Relaxed structures: Sn2Ge9Si

In Sn2Ge9Si, every Si atom was replaced by C or Pb. Each began in the structure of Sn2Ge9Si, and the atoms and the lattice relaxed within its symmetry.

Sn2Ge9Si (P3m1), relaxed in N12 (VASP):
{"group": "P3m1", "cell": {"a": 4.101, "c": 20.15}, "sites": [["Ge", "1a", 0, 0, 0.3355], ["Ge", "1a", 0, 0, 0.6968], ["Ge", "1b", "1/3", "2/3", 0.3745], ["Ge", "1b", "1/3", "2/3", 0.4967], ["Ge", "1b", "1/3", "2/3", 0.8784], ["Ge", "1b", "1/3", "2/3", 0.9992], ["Ge", "1c", "2/3", "1/3", 0.1811], ["Ge", "1c", "2/3", "1/3", 0.5355], ["Ge", "1c", "2/3", "1/3", 0.6578], ["Si", "1a", 0, 0, 0.2169], ["Sn", "1a", 0, 0, 0.8282], ["Sn", "1c", "2/3", "1/3", 0.0493]]}

Sn2Ge9Si (P3m1), relaxed in optB88-vdW (VASP):
{"group": "P3m1", "cell": {"a": 4.181, "c": 20.56}, "sites": [["Ge", "1a", 0, 0, 0.3354], ["Ge", "1a", 0, 0, 0.6972], ["Ge", "1b", "1/3", "2/3", 0.3745], ["Ge", "1b", "1/3", "2/3", 0.4968], ["Ge", "1b", "1/3", "2/3", 0.8784], ["Ge", "1b", "1/3", "2/3", 0.9993], ["Ge", "1c", "2/3", "1/3", 0.1806], ["Ge", "1c", "2/3", "1/3", 0.5356], ["Ge", "1c", "2/3", "1/3", 0.658], ["Si", "1a", 0, 0, 0.2166], ["Sn", "1a", 0, 0, 0.8282], ["Sn", "1c", "2/3", "1/3", 0.0493]]}

Sn2Ge9Si (P3m1), relaxed in r2SCAN+SOC (our DFT code):
{"group": "P3m1", "cell": {"a": 4.108, "c": 20.148}, "sites": [["Ge", "1a", 0, 0, 0.336], ["Ge", "1a", 0, 0, 0.6972], ["Ge", "1b", "1/3", "2/3", 0.3749], ["Ge", "1b", "1/3", "2/3", 0.4971], ["Ge", "1b", "1/3", "2/3", 0.8781], ["Ge", "1b", "1/3", "2/3", 0.999], ["Ge", "1c", "2/3", "1/3", 0.1801], ["Ge", "1c", "2/3", "1/3", 0.5358], ["Ge", "1c", "2/3", "1/3", 0.6581], ["Si", "1a", 0, 0, 0.2165], ["Sn", "1a", 0, 0, 0.8287], ["Sn", "1c", "2/3", "1/3", 0.0484]]}

Sn2Ge9Si (P3m1), relaxed in HSE06 (our DFT code):
{"group": "P3m1", "cell": {"a": 4.112, "c": 20.175}, "sites": [["Ge", "1a", 0, 0, 0.3357], ["Ge", "1a", 0, 0, 0.6976], ["Ge", "1b", "1/3", "2/3", 0.3748], ["Ge", "1b", "1/3", "2/3", 0.4971], ["Ge", "1b", "1/3", "2/3", 0.8781], ["Ge", "1b", "1/3", "2/3", 0.9991], ["Ge", "1c", "2/3", "1/3", 0.1797], ["Ge", "1c", "2/3", "1/3", 0.536], ["Ge", "1c", "2/3", "1/3", 0.6584], ["Si", "1a", 0, 0, 0.2163], ["Sn", "1a", 0, 0, 0.8289], ["Sn", "1c", "2/3", "1/3", 0.0482]]}

Sn2Ge9Si (P3m1), relaxed in HSEsol+SOC (our DFT code):
{"group": "P3m1", "cell": {"a": 4.074, "c": 19.99}, "sites": [["Ge", "1a", 0, 0, 0.3359], ["Ge", "1a", 0, 0, 0.6976], ["Ge", "1b", "1/3", "2/3", 0.3749], ["Ge", "1b", "1/3", "2/3", 0.4972], ["Ge", "1b", "1/3", "2/3", 0.878], ["Ge", "1b", "1/3", "2/3", 0.999], ["Ge", "1c", "2/3", "1/3", 0.1797], ["Ge", "1c", "2/3", "1/3", 0.536], ["Ge", "1c", "2/3", "1/3", 0.6584], ["Si", "1a", 0, 0, 0.2163], ["Sn", "1a", 0, 0, 0.8288], ["Sn", "1c", "2/3", "1/3", 0.0482]]}

Sn2Ge9C (P3m1), unstable to distortion according to a learned potential, relaxed in PBEsol (our DFT code):
{"group": "P3m1", "cell": {"a": 4.001, "c": 19.819}, "sites": [["C", "1a", 0, 0, 0.2215], ["Ge", "1a", 0, 0, 0.3218], ["Ge", "1a", 0, 0, 0.6957], ["Ge", "1b", "1/3", "2/3", 0.0057], ["Ge", "1b", "1/3", "2/3", 0.3643], ["Ge", "1b", "1/3", "2/3", 0.4879], ["Ge", "1b", "1/3", "2/3", 0.8838], ["Ge", "1c", "2/3", "1/3", 0.1956], ["Ge", "1c", "2/3", "1/3", 0.5298], ["Ge", "1c", "2/3", "1/3", 0.6538], ["Sn", "1a", 0, 0, 0.8287], ["Sn", "1c", "2/3", "1/3", 0.0614]]}

Sn2Ge9C (P3m1), unstable to distortion according to a learned potential, relaxed in N12 (VASP):
{"group": "P3m1", "cell": {"a": 4.007, "c": 19.808}, "sites": [["C", "1a", 0, 0, 0.2223], ["Ge", "1a", 0, 0, 0.3221], ["Ge", "1a", 0, 0, 0.6955], ["Ge", "1b", "1/3", "2/3", 0.0056], ["Ge", "1b", "1/3", "2/3", 0.3643], ["Ge", "1b", "1/3", "2/3", 0.4879], ["Ge", "1b", "1/3", "2/3", 0.8836], ["Ge", "1c", "2/3", "1/3", 0.1956], ["Ge", "1c", "2/3", "1/3", 0.5296], ["Ge", "1c", "2/3", "1/3", 0.6537], ["Sn", "1a", 0, 0, 0.8288], ["Sn", "1c", "2/3", "1/3", 0.061]]}

Sn2Ge9C (P3m1), unstable to distortion according to a learned potential, relaxed in r2SCAN+SOC (our DFT code):
{"group": "P3m1", "cell": {"a": 4.013, "c": 19.799}, "sites": [["C", "1a", 0, 0, 0.222], ["Ge", "1a", 0, 0, 0.3225], ["Ge", "1a", 0, 0, 0.6956], ["Ge", "1b", "1/3", "2/3", 0.0055], ["Ge", "1b", "1/3", "2/3", 0.3644], ["Ge", "1b", "1/3", "2/3", 0.4883], ["Ge", "1b", "1/3", "2/3", 0.8835], ["Ge", "1c", "2/3", "1/3", 0.195], ["Ge", "1c", "2/3", "1/3", 0.5297], ["Ge", "1c", "2/3", "1/3", 0.6539], ["Sn", "1a", 0, 0, 0.829], ["Sn", "1c", "2/3", "1/3", 0.0605]]}

Sn2Ge9C (P3m1), unstable to distortion according to a learned potential, relaxed in HSE06 (our DFT code):
{"group": "P3m1", "cell": {"a": 4.013, "c": 19.81}, "sites": [["C", "1a", 0, 0, 0.2216], ["Ge", "1a", 0, 0, 0.3221], ["Ge", "1a", 0, 0, 0.696], ["Ge", "1b", "1/3", "2/3", 0.0058], ["Ge", "1b", "1/3", "2/3", 0.3642], ["Ge", "1b", "1/3", "2/3", 0.4882], ["Ge", "1b", "1/3", "2/3", 0.8836], ["Ge", "1c", "2/3", "1/3", 0.1949], ["Ge", "1c", "2/3", "1/3", 0.5298], ["Ge", "1c", "2/3", "1/3", 0.6541], ["Sn", "1a", 0, 0, 0.8292], ["Sn", "1c", "2/3", "1/3", 0.0605]]}

Sn2Ge9Pb (P3m1), relaxed in PBEsol (our DFT code):
{"group": "P3m1", "cell": {"a": 4.189, "c": 20.699}, "sites": [["Ge", "1a", 0, 0, 0.3496], ["Ge", "1a", 0, 0, 0.6976], ["Ge", "1b", "1/3", "2/3", 0.3859], ["Ge", "1b", "1/3", "2/3", 0.5054], ["Ge", "1b", "1/3", "2/3", 0.8724], ["Ge", "1b", "1/3", "2/3", 0.9906], ["Ge", "1c", "2/3", "1/3", 0.1643], ["Ge", "1c", "2/3", "1/3", 0.5418], ["Ge", "1c", "2/3", "1/3", 0.6613], ["Pb", "1a", 0, 0, 0.2177], ["Sn", "1a", 0, 0, 0.8258], ["Sn", "1c", "2/3", "1/3", 0.0376]]}

Sn2Ge9Pb (P3m1), relaxed in N12 (VASP):
{"group": "P3m1", "cell": {"a": 4.198, "c": 20.739}, "sites": [["Ge", "1a", 0, 0, 0.3499], ["Ge", "1a", 0, 0, 0.6979], ["Ge", "1b", "1/3", "2/3", 0.3863], ["Ge", "1b", "1/3", "2/3", 0.5057], ["Ge", "1b", "1/3", "2/3", 0.8722], ["Ge", "1b", "1/3", "2/3", 0.9903], ["Ge", "1c", "2/3", "1/3", 0.1637], ["Ge", "1c", "2/3", "1/3", 0.5421], ["Ge", "1c", "2/3", "1/3", 0.6615], ["Pb", "1a", 0, 0, 0.2174], ["Sn", "1a", 0, 0, 0.826], ["Sn", "1c", "2/3", "1/3", 0.037]]}

Sn2Ge9Pb (P3m1), relaxed in optB88-vdW (VASP):
{"group": "P3m1", "cell": {"a": 4.272, "c": 21.142}, "sites": [["Ge", "1a", 0, 0, 0.3494], ["Ge", "1a", 0, 0, 0.6983], ["Ge", "1b", "1/3", "2/3", 0.386], ["Ge", "1b", "1/3", "2/3", 0.5056], ["Ge", "1b", "1/3", "2/3", 0.8722], ["Ge", "1b", "1/3", "2/3", 0.9905], ["Ge", "1c", "2/3", "1/3", 0.1635], ["Ge", "1c", "2/3", "1/3", 0.5422], ["Ge", "1c", "2/3", "1/3", 0.6617], ["Pb", "1a", 0, 0, 0.2174], ["Sn", "1a", 0, 0, 0.8261], ["Sn", "1c", "2/3", "1/3", 0.0371]]}

Sn2Ge9Pb (P3m1), relaxed in r2SCAN+SOC (our DFT code):
{"group": "P3m1", "cell": {"a": 4.198, "c": 20.662}, "sites": [["Ge", "1a", 0, 0, 0.349], ["Ge", "1a", 0, 0, 0.698], ["Ge", "1b", "1/3", "2/3", 0.3854], ["Ge", "1b", "1/3", "2/3", 0.5051], ["Ge", "1b", "1/3", "2/3", 0.8726], ["Ge", "1b", "1/3", "2/3", 0.9911], ["Ge", "1c", "2/3", "1/3", 0.1649], ["Ge", "1c", "2/3", "1/3", 0.5417], ["Ge", "1c", "2/3", "1/3", 0.6613], ["Pb", "1a", 0, 0, 0.2169], ["Sn", "1a", 0, 0, 0.8265], ["Sn", "1c", "2/3", "1/3", 0.0374]]}

Sn2Ge9Pb (P3m1), relaxed in HSE06 (our DFT code):
{"group": "P3m1", "cell": {"a": 4.203, "c": 20.646}, "sites": [["Ge", "1a", 0, 0, 0.3483], ["Ge", "1a", 0, 0, 0.6984], ["Ge", "1b", "1/3", "2/3", 0.385], ["Ge", "1b", "1/3", "2/3", 0.505], ["Ge", "1b", "1/3", "2/3", 0.8727], ["Ge", "1b", "1/3", "2/3", 0.9916], ["Ge", "1c", "2/3", "1/3", 0.1651], ["Ge", "1c", "2/3", "1/3", 0.5417], ["Ge", "1c", "2/3", "1/3", 0.6615], ["Pb", "1a", 0, 0, 0.2163], ["Sn", "1a", 0, 0, 0.827], ["Sn", "1c", "2/3", "1/3", 0.0375]]}

Sn2Ge9Pb (P3m1), relaxed in HSEsol+SOC (our DFT code):
{"group": "P3m1", "cell": {"a": 4.161, "c": 20.431}, "sites": [["Ge", "1a", 0, 0, 0.3481], ["Ge", "1a", 0, 0, 0.6982], ["Ge", "1b", "1/3", "2/3", 0.3847], ["Ge", "1b", "1/3", "2/3", 0.5048], ["Ge", "1b", "1/3", "2/3", 0.8728], ["Ge", "1b", "1/3", "2/3", 0.9918], ["Ge", "1c", "2/3", "1/3", 0.1656], ["Ge", "1c", "2/3", "1/3", 0.5414], ["Ge", "1c", "2/3", "1/3", 0.6614], ["Pb", "1a", 0, 0, 0.2165], ["Sn", "1a", 0, 0, 0.8269], ["Sn", "1c", "2/3", "1/3", 0.0378]]}
